Computed properties of CdZnCl4 (P2/m)

The starting structure is that of CdCl2 (R-3m), with 1/2 of the Cd replaced by Zn in one ordered arrangement.

How was it computed?
The geometry is from PBE+D3(BJ) (Quantum ESPRESSO, 45 Ry cutoff) under symmetry constraints. Single-point runs followed with the hybrid PBE0@PBE (GPAW) and PBE (VASP). Values from the machine-learned potential PET-OMat-S+D3(BJ) follow a separate relaxation.

Computing times, on virtual CPUs of a shared server
Method | k-points | One run
PBE+D3(BJ) (Quantum ESPRESSO) | 4×6×4 | 89 s on 6 CPUs
PBE (VASP) | 4×6×4 | not given
PBE0@PBE (GPAW) | 2×4×2 | not given
PET-OMat-S+D3(BJ) | n/a | under 1 s on 1 CPU
One run is the wall time to compute the 6-atom cell from scratch, at fixed geometry with those k-points, plus any analysis of its bands, orbitals and charges, which differs between methods.

A review of the runs doubts the band gap from PBE0@PBE (GPAW), as a threshold in the analysis may have set a very small gap to zero, or decided whether a gap counts as direct.

Where are the atoms?
data_CdZnCl4
_symmetry_space_group_name_H-M 'P2/m'
_symmetry_Int_Tables_number 10
_cell_length_a 6.21
_cell_length_b 3.701
_cell_length_c 6.457
_cell_angle_alpha 90
_cell_angle_beta 109.66
_cell_angle_gamma 90
loop_
_atom_site_label
_atom_site_fract_x
_atom_site_fract_y
_atom_site_fract_z
Cl1 0.2376 0 0.729
Cl2 0.243 0.5 0.2667
Zn1 0 0.5 0.5
Cd1 0 0 0

Zn has 6 Cl at 2.46 to 2.51 Å; Cd has 6 Cl at 2.63 to 2.64 Å.

What does the calculation predict?
Band gap (eV): PBE+D3(BJ) gives 3.67, PBE0@PBE gives 5.81, PBE gives 3.69
Formation energy (eV/atom): PBE+D3(BJ) gives −1.182, PET-OMat-S+D3(BJ) gives −1.331
Volume per atom (Å³): PBE+D3(BJ) gives 23.29, PET-OMat-S+D3(BJ) gives 23.33
Bulk modulus (GPa): PET-OMat-S+D3(BJ) gives 22
Harmonic-mean electron mass (m_e): PBE gives 0.374
Mean electronic permittivity: PBE gives 3.50
Shear modulus (GPa): PET-OMat-S+D3(BJ) gives 10

In PBE+D3(BJ) the gap is nearly direct; the valence edge is mainly Cl p.

What is known of its stability?
At 0 K, PBE+D3(BJ) in the program GPAW finds no imaginary vibration at the zone centre.